Relaxed structures: InAs

In InAs, a fraction x of the In atoms was replaced by Al. Every composition used one cell of 8 atoms with 4 of these sites, and the atoms and the lattice relaxed.

AlInAs2 (P-4m2), relaxed in PBE (VASP):
{"group": "P-4m2", "cell": {"a": 4.204, "c": 5.963}, "sites": [["Al", "1a", 0, 0, 0], ["As", "2g", 0, 0.5, 0.2282], ["In", "1c", 0.5, 0.5, 0.5]]}
